Relaxed structures: SnSSe

A uniaxial stress strained SnSSe along [010]. Positive strain is tensile. Indices refer to the conventional cell of the ordered crystal (C2/m). On the hexagonal axes of the simpler crystal in which S and Se aren't told apart, [010] is of the type <11-20>. The atoms and the rest of the lattice relaxed, so that the only stress is the imposed one.

SnSSe (C2/m), -0.75% uniaxial strain along [010], relaxed in PBE+D3(BJ) (VASP):
{"group": "C2/m", "cell": {"a": 13.514, "b": 3.731, "c": 6.503, "beta": 118.58}, "sites": [["S", "4i", 0.1275, 0.5, 0.294], ["Se", "4i", 0.113, 0, 0.783], ["Sn", "4i", 0.249, 0.5, 0.7456]]}

SnSSe (C2/m), -1.5% uniaxial strain along [010], relaxed in PBE+D3(BJ) (VASP):
{"group": "C2/m", "cell": {"a": 13.56, "b": 3.703, "c": 6.512, "beta": 118.6}, "sites": [["S", "4i", 0.1275, 0.5, 0.2942], ["Se", "4i", 0.1132, 0, 0.783], ["Sn", "4i", 0.2492, 0.5, 0.7458]]}

SnSSe (C2/m), -2.25% uniaxial strain along [010], relaxed in PBE+D3(BJ) (VASP):
{"group": "C2/m", "cell": {"a": 13.604, "b": 3.675, "c": 6.522, "beta": 118.64}, "sites": [["S", "4i", 0.1274, 0.5, 0.2944], ["Se", "4i", 0.1134, 0, 0.7829], ["Sn", "4i", 0.2494, 0.5, 0.7461]]}

SnSSe (C2/m), -2.25% uniaxial strain along [010], other dimensions held, relaxed in PBE+D3(BJ) (VASP):
{"group": "C2/m", "cell": {"a": 13.474, "b": 3.675, "c": 6.491, "beta": 118.55}, "sites": [["S", "4i", 0.1263, 0.5, 0.2936], ["Se", "4i", 0.112, 0, 0.7825], ["Sn", "4i", 0.2492, 0.5, 0.746]]}
